Orthorhombic Nb4TaC3N2 from first principles

This crystal was derived from Nb4VN5 (Amm2; itself made from NbN by substitution) by replacing V by Ta, then replacing 60% of the N by C in an ordered pattern.

We optimised the atoms and lattice with plane-wave PBE in GPAW, keeping the symmetry. For comparison we relaxed it with the machine-learned potential PET-MAD-S 1.6.

Computing times, on virtual CPUs of a shared server
Method | k-points | One run
PBE (GPAW) | 10×6×6 | 2.5 min on 8 CPUs
r2SCAN (VASP) | 10×6×6 | not given
PET-MAD-S 1.6 | n/a | under 1 s on 1 CPU
One run is the wall time to compute the 10-atom cell from scratch, at fixed geometry with those k-points, plus any analysis of its bands, orbitals and charges, which differs between methods.

The density of states is a broadened average over interpolated bands, and can be 20% or more from the value at the Fermi level itself. The formation energy's elemental references include diamond-cubic C.

The crystal is orthorhombic (Amm2). Its primitive cell in extended XYZ format, in Å:
10
Lattice="2.8651 0 0 0 7.5335 2.6102 0 -7.5335 2.6102" pbc="T T T"
N 0 6.057 2.772
N 0 -6.057 2.772
C 0 0 2.808
C 0 3.015 2.785
C 0 -3.015 2.785
Ta 1.433 0 4.519
Nb 1.433 -1.51 1.921
Nb 1.433 1.51 1.921
Nb 1.433 -4.525 1.911
Nb 1.433 4.525 1.911

Method | Formation energy (eV/atom) | Volume per atom (Å³) | Bulk modulus (GPa) | Density of states within 0.4 eV of E_F (states/eV per atom)
PBE | −0.623 | 11.27 | n/a | 0.58
PET-MAD-S 1.6 | −0.812 | 11.33 | 248 | n/a

It has no band gap in PBE, and the states at the Fermi level are mainly Nb d.

At 0 K, PET-MAD-S 1.6 finds no imaginary vibration in a supercell of 40 atoms. Its PBE energy of mixing from Nb4TaN5 and Nb4TaC5 in the Amm2 structure is −26 meV/atom.